Relaxed structures: WVS2Se2

In WVS2Se2, one S atom in 8 was replaced by As, Br or Sb. All runs used one cell of 24 atoms, in which the atoms and the lattice relaxed.

As substituting for S in WVS2Se2 (P-6m2), 1 in 8, spin-polarized, relaxed in PBE+D3(BJ) (VASP):
{"group": "P3m1", "cell": {"a": 6.451, "c": 12.115}, "sites": [["As", "1a", 0, 0, 0.3576], ["S", "1a", 0, 0, 0.6257], ["S", "3d", 0.0008, 0.5004, 0.3735], ["S", "3d", 0.5012, 0.0024, 0.6282], ["Se", "1c", "2/3", "1/3", 0.1341], ["Se", "1c", "2/3", "1/3", 0.8679], ["Se", "3d", 0.1659, 0.3318, 0.1337], ["Se", "3d", 0.1669, 0.3338, 0.8677], ["V", "1a", 0, 0, 0.0001], ["V", "3d", 0.5001, 0.0002, 0.001], ["W", "1c", "2/3", "1/3", 0.5003], ["W", "3d", 0.1678, 0.3355, 0.5006]]}

Br substituting for S in WVS2Se2 (P-6m2), 1 in 8, spin-polarized, relaxed in PBE+D3(BJ) (VASP):
{"group": "P3m1", "cell": {"a": 6.43, "c": 12.258}, "sites": [["Br", "1a", 0, 0, 0.3555], ["S", "1a", 0, 0, 0.6254], ["S", "3d", 0.0022, 0.5011, 0.6305], ["S", "3d", 0.5003, 0.0007, 0.3751], ["Se", "1c", "2/3", "1/3", 0.1314], ["Se", "1c", "2/3", "1/3", 0.8676], ["Se", "3d", 0.1666, 0.3332, 0.868], ["Se", "3d", 0.1672, 0.3344, 0.1306], ["V", "1a", 0, 0, 0.9995], ["V", "3d", 0.5004, 0.0009, 0.9993], ["W", "1c", "2/3", "1/3", 0.5029], ["W", "3d", 0.1697, 0.3394, 0.5024]]}

Sb substituting for S in WVS2Se2 (P-6m2), 1 in 8, spin-polarized, relaxed in PBE+D3(BJ) (VASP):
{"group": "P3m1", "cell": {"a": 6.468, "c": 12.236}, "sites": [["S", "1a", 0, 0, 0.626], ["S", "3d", 0.0008, 0.5004, 0.3785], ["S", "3d", 0.5013, 0.0027, 0.6311], ["Sb", "1a", 0, 0, 0.3422], ["Se", "1c", "2/3", "1/3", 0.1313], ["Se", "1c", "2/3", "1/3", 0.8671], ["Se", "3d", 0.1664, 0.3327, 0.1295], ["Se", "3d", 0.1669, 0.3337, 0.8673], ["V", "1a", 0, 0, 0.998], ["V", "3d", 0.5006, 0.0011, 0.999], ["W", "1c", "2/3", "1/3", 0.5042], ["W", "3d", 0.1691, 0.3383, 0.505]]}
